Relaxed structures: LiTl2GaF6

Films of LiTl2GaF6 with (11-20) faces were cut to different thicknesses. Each has the bulk's composition, and bare surfaces. The in-plane lattice was held at the bulk's, and all atoms relaxed.

The (11-20) surface of LiTl2GaF6 (P-3m1), 5.9 Å film, relaxed in HSE06:
20
Lattice="5.082 0 0 0 10.4525 0 0 0 18.5395" pbc="T T F"
F 3.518 4.264 6.702
F 1.564 6.188 6.702
Li 0 5.226 6.97
Tl 4.024 1.917 7.89
Tl 1.058 8.536 7.89
F 1.056 4.027 7.985
Ga 2.541 5.226 8.011
F 4.026 6.425 7.985
F 1.762 1.107 9.187
F 3.32 9.346 9.187
F 3.32 4.119 9.353
F 1.762 6.333 9.353
Ga 2.541 0 10.528
F 4.026 1.199 10.554
Tl 1.058 3.31 10.649
Tl 4.024 7.143 10.649
F 1.056 9.254 10.554
Li 0 0 11.569
F 1.564 0.962 11.838
F 3.518 9.491 11.838

The (11-20) surface of LiTl2GaF6 (P-3m1), 5.9 Å film, relaxed in PBEsol:
20
Lattice="5.0545 0 0 0 10.1744 0 0 0 18.5395" pbc="T T F"
F 3.491 4.11 6.683
F 1.564 6.065 6.683
Li 0 5.087 6.92
Tl 4.029 1.833 7.957
F 1.034 3.885 7.967
Ga 2.527 5.087 7.994
F 4.02 6.289 7.967
Tl 1.026 8.341 7.957
F 1.739 1.096 9.186
F 3.315 9.078 9.186
F 3.315 3.991 9.354
F 1.739 6.183 9.354
Ga 2.527 0 10.546
F 4.02 1.202 10.573
Tl 1.026 3.254 10.583
Tl 4.029 6.92 10.583
F 1.034 8.973 10.573
Li 0 0 11.62
F 1.564 0.978 11.857
F 3.491 9.197 11.857

The (11-20) surface of LiTl2GaF6 (P-3m1), 5.9 Å film, relaxed in r2SCAN:
20
Lattice="5.0177 0 0 0 10.2109 0 0 0 18.5395" pbc="T T F"
F 3.459 4.134 6.694
F 1.559 6.077 6.694
Li 0 5.105 6.915
Tl 4.018 1.829 7.921
Tl 1 8.382 7.921
F 1.019 3.912 7.983
Ga 2.509 5.105 8.007
F 3.999 6.299 7.983
F 1.723 1.102 9.193
F 3.295 9.108 9.193
F 3.295 4.003 9.347
F 1.723 6.208 9.347
Ga 2.509 0 10.532
F 3.999 1.193 10.556
Tl 1 3.276 10.618
Tl 4.018 6.935 10.618
F 1.019 9.018 10.556
Li 0 0 11.625
F 1.559 0.971 11.846
F 3.459 9.24 11.846

The (11-20) surface of LiTl2GaF6 (P-3m1), 8.8 Å film, relaxed in HSE06:
30
Lattice="5.082 0 0 0 10.4525 0 0 0 21.4767" pbc="T T F"
F 3.536 4.243 6.441
F 1.546 6.209 6.441
Li 0 5.226 6.683
F 1.078 4.003 7.676
Ga 2.541 5.226 7.709
F 4.004 6.45 7.676
Tl 4.225 2.055 7.919
Tl 0.857 8.398 7.919
F 3.353 4.19 9.093
F 1.729 6.262 9.093
F 1.387 0.78 9.448
F 3.695 9.673 9.448
Li 0 0 10.738
Ga 2.541 0 10.738
F 3.746 1.473 10.738
Tl 1.309 3.62 10.738
Tl 3.773 6.832 10.738
F 1.336 8.979 10.738
F 1.387 0.78 12.029
F 3.695 9.673 12.029
F 3.353 4.19 12.384
F 1.729 6.262 12.384
Tl 4.225 2.055 13.558
Tl 0.857 8.398 13.558
F 1.078 4.003 13.8
Ga 2.541 5.226 13.767
F 4.004 6.45 13.8
Li 0 5.226 14.794
F 3.536 4.243 15.036
F 1.546 6.209 15.036

The (11-20) surface of LiTl2GaF6 (P-3m1), 8.8 Å film, relaxed in PBEsol:
30
Lattice="5.0545 0 0 0 10.1744 0 0 0 21.4767" pbc="T T F"
F 3.511 4.096 6.507
F 1.543 6.079 6.507
Li 0 5.087 6.74
F 1.063 3.854 7.755
Ga 2.527 5.087 7.783
F 3.992 6.32 7.755
Tl 4.203 1.968 8.006
Tl 0.851 8.207 8.006
F 3.36 4.073 9.181
F 1.695 6.101 9.181
F 1.376 0.787 9.442
F 3.678 9.387 9.442
Li 0 0 10.738
Ga 2.527 0 10.738
F 3.744 1.473 10.738
Tl 1.257 3.559 10.738
Tl 3.797 6.615 10.738
F 1.31 8.701 10.738
F 1.376 0.787 12.035
F 3.678 9.387 12.035
F 3.36 4.073 12.296
F 1.695 6.101 12.296
Tl 4.203 1.968 13.47
Tl 0.851 8.207 13.47
F 1.063 3.854 13.722
Ga 2.527 5.087 13.693
F 3.992 6.32 13.722
Li 0 5.087 14.737
F 3.511 4.096 14.97
F 1.543 6.079 14.97

The (11-20) surface of LiTl2GaF6 (P-3m1), 8.8 Å film, relaxed in r2SCAN:
30
Lattice="5.0177 0 0 0 10.2109 0 0 0 21.4767" pbc="T T F"
F 3.477 4.12 6.512
F 1.54 6.091 6.512
Li 0 5.105 6.726
F 1.047 3.882 7.762
Ga 2.509 5.105 7.794
F 3.97 6.329 7.762
Tl 4.133 1.959 7.976
Tl 0.885 8.252 7.976
F 3.334 4.083 9.174
F 1.683 6.128 9.174
F 1.365 0.787 9.448
F 3.652 9.424 9.448
Li 0 0 10.738
Ga 2.509 0 10.738
F 3.718 1.467 10.738
Tl 1.19 3.572 10.738
Tl 3.827 6.639 10.738
F 1.3 8.744 10.738
F 1.365 0.787 12.029
F 3.652 9.424 12.029
F 3.334 4.083 12.303
F 1.683 6.128 12.303
Tl 4.133 1.959 13.501
Tl 0.885 8.252 13.501
F 1.047 3.882 13.715
Ga 2.509 5.105 13.683
F 3.97 6.329 13.715
Li 0 5.105 14.751
F 3.477 4.12 14.964
F 1.54 6.091 14.964

The (11-20) surface of LiTl2GaF6 (P-3m1), 11.7 Å film, relaxed in HSE06:
40
Lattice="5.082 0 0 0 10.4525 0 0 0 24.4138" pbc="T T F"
F 3.534 4.261 6.452
F 1.548 6.192 6.452
Li 0 5.226 6.721
F 1.079 3.998 7.709
Ga 2.541 5.226 7.741
F 4.003 6.455 7.709
Tl 4.208 2.051 7.827
Tl 0.874 8.401 7.827
F 3.367 4.187 9.105
F 1.715 6.265 9.105
F 1.382 0.8 9.293
F 3.7 9.652 9.293
Ga 2.541 0 10.548
F 3.744 1.469 10.569
F 1.338 8.984 10.569
Li 0 0 10.661
Tl 1.307 3.556 10.747
Tl 3.775 6.896 10.747
F 1.407 0.756 11.881
F 3.675 9.696 11.881
F 3.675 4.47 12.532
F 1.407 5.982 12.532
Tl 3.775 1.67 13.667
Tl 1.307 8.783 13.667
F 1.338 3.758 13.845
Li 0 5.226 13.753
F 3.744 6.695 13.845
Ga 2.541 5.226 13.865
F 3.7 4.426 15.121
F 1.382 6.027 15.121
F 1.715 1.039 15.309
F 3.367 9.414 15.309
Tl 0.874 3.175 16.587
Tl 4.208 7.277 16.587
Ga 2.541 0 16.673
F 4.003 1.229 16.705
F 1.079 9.224 16.705
Li 0 0 17.693
F 1.548 0.966 17.962
F 3.534 9.487 17.962

The (11-20) surface of LiTl2GaF6 (P-3m1), 11.7 Å film, relaxed in PBEsol:
40
Lattice="5.0545 0 0 0 10.1744 0 0 0 24.4138" pbc="T T F"
F 3.51 4.112 6.537
F 1.544 6.063 6.537
Li 0 5.087 6.796
F 1.067 3.846 7.804
Ga 2.527 5.087 7.831
F 3.988 6.328 7.804
Tl 4.187 1.965 7.962
Tl 0.868 8.21 7.962
F 3.377 4.073 9.21
F 1.678 6.102 9.21
F 1.365 0.801 9.359
F 3.689 9.374 9.359
Ga 2.527 0 10.624
F 3.732 1.476 10.645
F 1.323 8.699 10.645
Li 0 0 10.735
Tl 1.281 3.472 10.76
Tl 3.774 6.703 10.76
F 1.391 0.762 11.959
F 3.663 9.413 11.959
F 3.663 4.325 12.454
F 1.391 5.849 12.454
Tl 3.774 1.616 13.654
Li 0 5.087 13.679
Tl 1.281 8.559 13.654
F 1.323 3.611 13.769
Ga 2.527 5.087 13.79
F 3.732 6.563 13.769
F 3.689 4.287 15.055
F 1.365 5.888 15.055
F 1.678 1.015 15.203
F 3.377 9.16 15.203
Tl 0.868 3.122 16.452
Tl 4.187 7.052 16.452
Ga 2.527 0 16.583
F 3.988 1.241 16.61
F 1.067 8.933 16.61
Li 0 0 17.618
F 1.544 0.975 17.877
F 3.51 9.199 17.877

The (11-20) surface of LiTl2GaF6 (P-3m1), 11.7 Å film, relaxed in r2SCAN:
40
Lattice="5.0177 0 0 0 10.2109 0 0 0 24.4138" pbc="T T F"
F 3.477 4.138 6.547
F 1.541 6.073 6.547
Li 0 5.105 6.788
F 1.052 3.872 7.815
Ga 2.509 5.105 7.847
F 3.966 6.339 7.815
Tl 4.114 1.954 7.927
Tl 0.903 8.257 7.927
F 3.353 4.082 9.208
F 1.665 6.128 9.208
F 1.355 0.799 9.361
F 3.663 9.412 9.361
Ga 2.509 0 10.626
F 3.706 1.471 10.632
F 1.312 8.74 10.632
Li 0 0 10.706
Tl 1.197 3.486 10.757
Tl 3.821 6.725 10.757
F 1.372 0.755 11.948
F 3.645 9.456 11.948
F 3.645 4.351 12.466
F 1.372 5.86 12.466
Tl 3.821 1.62 13.657
Li 0 5.105 13.708
Tl 1.197 8.591 13.657
F 1.312 3.634 13.782
Ga 2.509 5.105 13.788
F 3.706 6.577 13.782
F 3.663 4.306 15.053
F 1.355 5.905 15.053
F 1.665 1.023 15.206
F 3.353 9.188 15.206
Tl 0.903 3.151 16.486
Tl 4.114 7.06 16.486
Ga 2.509 0 16.567
F 3.966 1.233 16.599
F 1.052 8.978 16.599
Li 0 0 17.626
F 1.541 0.968 17.867
F 3.477 9.243 17.867
